CsRbTeSe4 (Cm)

This crystal was modelled from Rb2TeSe4 (C2/m) by replacing 50% of the Rb by Cs in an ordered pattern.

Method
PBEsol: plane-wave DFT (VASP), gave the structure
G0W0@PBEsol: many-body GW (VASP), at the PBEsol geometry
SevenNet-0: machine-learned potential, relaxed for itself
MS2: meta-GGA DFT (GPAW), at the PBEsol geometry

Computing times, on virtual CPUs of a shared server
Method | k-points | One run
PBEsol (VASP) | 4×4×6 | not given
MS2 (GPAW) | 4×4×6 | 3.5 min on 2 CPUs
HSE06@PBE (GPAW) | 3×3×3 | 95 s on 2 CPUs
G0W0@PBEsol (VASP) | 2×2×3 | not given
SevenNet-0 | n/a | under 1 s on 1 CPU
One run is the wall time to compute the 7-atom cell from scratch, at fixed geometry with those k-points, plus any analysis of its bands, orbitals and charges, which differs between methods.

The G0W0@PBEsol k-mesh misses a band edge, which was reached by a step of 0.47 eV along the PBEsol bands. Spin-orbit coupling is left out of the properties listed below, though the crystal holds Te.

Structure
The crystal is monoclinic (Cm). Its primitive cell in POSCAR format:
CsRbTeSe4
1.0
5.5826 -4.3761 -0.0844
5.5826 4.3761 -0.0844
-2.356 0 4.7546
Se Cs Rb Te
4 1 1 1
Direct
0.1467 0.6853 0.2561
0.6853 0.1467 0.2561
0.854 0.3139 0.7414
0.3139 0.854 0.7414
0.6749 0.6749 0.3397
0.324 0.324 0.6631
0.0012 0.0012 0.0021

Properties
Band gap (eV): PBEsol gives 0.79, G0W0@PBEsol gives 1.62, MS2 gives 1.21
Formation energy (eV/atom): PBEsol gives −0.631, SevenNet-0 gives −0.656
Volume per atom (Å³): PBEsol gives 32.94, SevenNet-0 gives 37.18
Bulk modulus (GPa): PBEsol gives 16, SevenNet-0 gives 10
Harmonic-mean electron mass (m_e): PBEsol gives 0.400, MS2 gives 0.461
Shear modulus (GPa): PBEsol gives 9, SevenNet-0 gives 4

In PBEsol the gap is indirect; the valence edge is mainly Se p; the conduction edge is mainly Se p.

Stability
At 0 K, PBEsol finds a vibration that is very soft or unstable. Its PBEsol energy of mixing from Rb2TeSe4 and Cs2TeSe4 in the C2/m structure is +4 meV/atom.